Monoclinic La4CoAg2 from first principles

The starting structure is a calculated one from the Alexandria database (agm005938434).

We optimised the atoms and lattice with plane-wave PBEsol in our DFT code, keeping the symmetry. We then ran r2SCAN (VASP) on the result.

Computing times, on virtual CPUs of a shared AMD EPYC server
Method | k-points | One run
PBEsol (our DFT code) | 8×8×6 | 85 s on 1 CPU
r2SCAN (VASP) | 8×8×6 | not given
One run is the wall time to compute the 7-atom cell from scratch, at fixed geometry with those k-points, plus any analysis of its bands, orbitals and charges, which differs between methods.

A machine-learned potential finds that this structure, once disturbed, distorts and gains at least 10 meV per atom. The properties listed below are for a state with no moment on Co. The density of states is a broadened average over interpolated bands, and can be 20% or more from the value at the Fermi level itself. The k-mesh alone can make changes of about 3% in the density of states, so its trend here is hardly resolved.

Property | PBEsol | r2SCAN
Formation energy (eV/atom) | −0.124 | n/a
Volume per atom (Å³) | 26.60 | n/a
Bulk modulus (GPa) | 41 | n/a
Density of states at E_F (states/eV per atom) | 0.92 | 0.84
Shear modulus (GPa) | 13 | n/a

It has no band gap in PBEsol. WC in the program GPAW has no result, as it didn't converge within the allowed steps. The hybrid HSE06 in our DFT code has no result, as it relaxes the crystal to another structure.

At 0 K, PBEsol finds no imaginary vibration at the zone centre.

The crystal is monoclinic (C2/m). Its primitive cell in JSON:
{"lattice_angstrom": [[6.3962, -2.5076, -0.3405], [6.3962, 2.5076, -0.3405], [-1.5396, 0.0, 5.8862]], "species": ["Co", "Ag", "Ag", "La", "La", "La", "La"], "fractional": [[0.0, 0.0, 0.0], [0.2186, 0.2186, 0.3224], [0.7814, 0.7814, 0.6776], [0.1409, 0.1409, 0.7805], [0.8591, 0.8591, 0.2195], [0.4317, 0.4317, 0.731], [0.5683, 0.5683, 0.269]]}